Crystal record: NaHgInBr6 (P312)

NaHgInBr6 was derived from CsHgInCl6 (P312) by replacing Cl by Br, then replacing Cs by Na.

Method
We optimised the atoms and lattice with plane-wave r2SCAN in our DFT code, keeping the symmetry. We then ran the hybrid HSE06 (VASP) on the result. For comparison we relaxed it with PBEsol (our DFT code).

Computing times, on virtual CPUs of a shared AMD EPYC server
Method | k-points | One run
r2SCAN (our DFT code) | 4×4×3 | 33 s on 1 CPU
PBEsol (our DFT code) | 4×4×3 | 23 s on 1 CPU
TASK (VASP) | 4×4×3 | not given
DD-PBE0 (VASP) | 2×2×2 | not given
HSE06 (VASP) | 2×2×2 | not given
One run is the wall time to compute the 9-atom cell from scratch, at fixed geometry with those k-points, plus any analysis of its bands, orbitals and charges, which differs between methods. One run of DD-PBE0 (VASP) leaves out the run for its permittivity.

The cell's proportions changed by 22% as it relaxed. Spin-orbit coupling is left out of the properties listed below, though the crystal holds Hg. The formation energy's elemental references include the Br2 molecule.

Structure
The crystal is trigonal (P312). Its primitive cell in POSCAR format:
NaHgInBr6
1.0
7.0142 0 0
-3.5071 6.0745 0
0 0 6.5706
Br In Na Hg
6 1 1 1
Direct
0.3609 0.0133 0.7389
0.9867 0.3476 0.7389
0.6524 0.6391 0.7389
0.9867 0.6391 0.2611
0.6524 0.0133 0.2611
0.3609 0.3476 0.2611
0.6667 0.3333 0.5
0 0 0
0.3333 0.6667 0.5

Properties
Band gap (eV): r2SCAN gives 2.37, HSE06 gives 2.99, PBEsol gives 1.83
Formation energy (eV/atom): r2SCAN gives −1.138, PBEsol gives −0.991
Volume per atom (Å³): r2SCAN gives 31.11, PBEsol gives 30.55
Mean static permittivity: r2SCAN gives 10.0
Bulk modulus (GPa): PBEsol gives 18

In r2SCAN the gap is indirect; the valence edge is mainly Br p. The hybrid DD-PBE0 in the program VASP disagrees on the band gap, giving 3.80 eV.

Stability
At 0 K, r2SCAN finds no imaginary vibration at the zone centre, though PBEsol finds a vibration that is very soft or unstable.